Relaxed structures: NpTe2

In NpTe2, every Te atom was replaced by S or Se. Each began in the structure of NpTe2, and the atoms and the lattice relaxed within its symmetry.

NpTe2 (P4/nmm), spin-polarized, relaxed in PBEsol (VASP):
{"group": "P4/nmm", "origin": 2, "cell": {"a": 4.359, "c": 8.613}, "sites": [["Np", "2c", 0.25, 0.25, 0.7309], ["Te", "2a", 0.25, 0.75, 0], ["Te", "2c", 0.25, 0.25, 0.3621]]}

NpTe2 (P4/nmm), spin-polarized, relaxed in r2SCAN (our DFT code):
{"group": "P4/nmm", "origin": 2, "cell": {"a": 4.5, "c": 9.03}, "sites": [["Np", "2c", 0.25, 0.25, 0.7287], ["Te", "2a", 0.25, 0.75, 0], ["Te", "2c", 0.25, 0.25, 0.3654]]}

NpS2 (P4/nmm), spin-polarized, relaxed in r2SCAN (our DFT code):
{"group": "P4/nmm", "origin": 2, "cell": {"a": 3.968, "c": 7.914}, "sites": [["Np", "2c", 0.25, 0.25, 0.731], ["S", "2a", 0.25, 0.75, 0], ["S", "2c", 0.25, 0.25, 0.3625]]}

NpSe2 (P4/nmm), spin-polarized, relaxed in r2SCAN (our DFT code):
{"group": "P4/nmm", "origin": 2, "cell": {"a": 4.152, "c": 8.395}, "sites": [["Np", "2c", 0.25, 0.25, 0.7279], ["Se", "2a", 0.25, 0.75, 0], ["Se", "2c", 0.25, 0.25, 0.3636]]}
